Triclinic W3Se4STe from first principles

W3Se4STe was modelled from W3S5Te (Cm; itself made from WS2 by substitution) by replacing 80% of the S by Se in an ordered pattern.

Method
We optimised the atoms and lattice with plane-wave HSE06+D3 in VASP. For comparison we relaxed it with r2SCAN+D3(BJ) (VASP).

Computing times, on virtual CPUs of a shared Intel Xeon server
Method | k-points | One run
HSE06+D3 (VASP) | 3×3×3 | not given
r2SCAN+D3(BJ) (VASP) | 5×5×4 | not given
GLLB-SC (GPAW) | 5×5×4 | 3.5 min on 2 CPUs
LC-ωPBE (VASP) | 3×3×2 | not given
One run is the wall time to compute the 9-atom cell from scratch, at fixed geometry with those k-points, plus any analysis of its bands, orbitals and charges, which differs between methods. Semilocal runs correct the energies, forces and stresses of HSE06+D3 (VASP) for a coarse k-mesh, and a single run's time leaves them out.

Spin-orbit coupling is left out of the properties listed below, though the crystal holds Te and W. The formation energy's elemental references include the S8 molecule. HSE06+D3 (VASP): In tests on layered crystals, this functional mostly had a layer's own lattice within 1%, but put the layers 2 to 3% too far apart. The HSE06+D3 k-mesh is coarse, which can put its gap about 0.05 eV off.

Structure
The crystal is triclinic (P1). Its primitive cell in JSON:
{"lattice_angstrom": [[2.8412, -4.9222, 0.031], [2.8428, 4.9228, -0.0419], [-1.9062, -0.0479, 6.6804]], "species": ["Se", "Se", "Se", "Se", "S", "Te", "W", "W", "W"], "fractional": [[0.7486, 0.7537, 0.2477], [0.92, 0.2491, 0.7574], [0.0828, 0.4217, 0.2548], [0.2521, 0.9139, 0.7511], [0.4088, 0.0796, 0.231], [0.5766, 0.5706, 0.7246], [0.011, 0.0068, 0.0049], [0.3302, 0.6726, 0.0049], [0.6638, 0.326, 0.0054]]}

Stability
At 0 K, the machine-learned potential PET-OMat-S+D3(BJ) finds no imaginary vibration in a supercell of 72 atoms.

Properties
Band gap (eV): HSE06+D3 gives 1.41, r2SCAN+D3(BJ) gives 0.97
Formation energy (eV/atom): r2SCAN+D3(BJ) gives −0.572
Volume per atom (Å³): HSE06+D3 gives 20.76, r2SCAN+D3(BJ) gives 21.02

In HSE06+D3 the gap is indirect. LC-ωPBE typically makes a semiconductor's gap 4.5 eV too wide. The hybrid LC-ωPBE in the program VASP disagrees on the band gap, giving 5.31 eV. The tight-binding model GFN1-xTB disagrees on the volume per atom, giving 18.43 Å³.